Relaxed structures: LaTe

In LaTe, one Te atom in 16 was replaced by Cl, Br or I. All runs used one cell of 32 atoms, in which the atoms and the lattice relaxed.

Cl substituting for Te in LaTe (Fm-3m), 1 in 16, relaxed in r2SCAN (VASP):
{"group": "Im-3m", "cell": {"a": 12.922}, "sites": [["Cl", "2a", 0, 0, 0], ["La", "8c", 0.25, 0.25, 0.25], ["La", "12d", 0, 0.25, 0.5], ["La", "12e", 0, 0, 0.2451], ["Te", "6b", 0, 0, 0.5], ["Te", "24h", 0, 0.2495, 0.2495]]}

Cl substituting for Te in LaTe (Fm-3m), 1 in 16, relaxed in PBEsol (VASP):
{"group": "Im-3m", "cell": {"a": 12.716}, "sites": [["Cl", "2a", 0, 0, 0], ["La", "8c", 0.25, 0.25, 0.25], ["La", "12d", 0, 0.25, 0.5], ["La", "12e", 0, 0, 0.2417], ["Te", "6b", 0, 0, 0.5], ["Te", "24h", 0, 0.2497, 0.2497]]}

Br substituting for Te in LaTe (Fm-3m), 1 in 16, relaxed in r2SCAN (VASP):
{"group": "Im-3m", "cell": {"a": 12.947}, "sites": [["Br", "2a", 0, 0, 0], ["La", "8c", 0.25, 0.25, 0.25], ["La", "12d", 0, 0.25, 0.5], ["La", "12e", 0, 0, 0.2507], ["Te", "6b", 0, 0, 0.5], ["Te", "24h", 0, 0.2496, 0.2496]]}

Br substituting for Te in LaTe (Fm-3m), 1 in 16, relaxed in PBEsol (VASP):
{"group": "Im-3m", "cell": {"a": 12.74}, "sites": [["Br", "2a", 0, 0, 0], ["La", "8c", 0.25, 0.25, 0.25], ["La", "12d", 0, 0.25, 0.5], ["La", "12e", 0, 0, 0.2473], ["Te", "6b", 0, 0, 0.5], ["Te", "24h", 0, 0.2498, 0.2498]]}

I substituting for Te in LaTe (Fm-3m), 1 in 16, relaxed in r2SCAN (VASP):
{"group": "Im-3m", "cell": {"a": 12.984}, "sites": [["I", "2a", 0, 0, 0], ["La", "8c", 0.25, 0.25, 0.25], ["La", "12d", 0, 0.25, 0.5], ["La", "12e", 0, 0, 0.2551], ["Te", "6b", 0, 0, 0.5], ["Te", "24h", 0, 0.2498, 0.2498]]}

I substituting for Te in LaTe (Fm-3m), 1 in 16, relaxed in PBEsol (VASP):
{"group": "Im-3m", "cell": {"a": 12.777}, "sites": [["I", "2a", 0, 0, 0], ["La", "8c", 0.25, 0.25, 0.25], ["La", "12d", 0, 0.25, 0.5], ["La", "12e", 0, 0, 0.253], ["Te", "6b", 0, 0, 0.5], ["Te", "24h", 0, 0.25, 0.25]]}
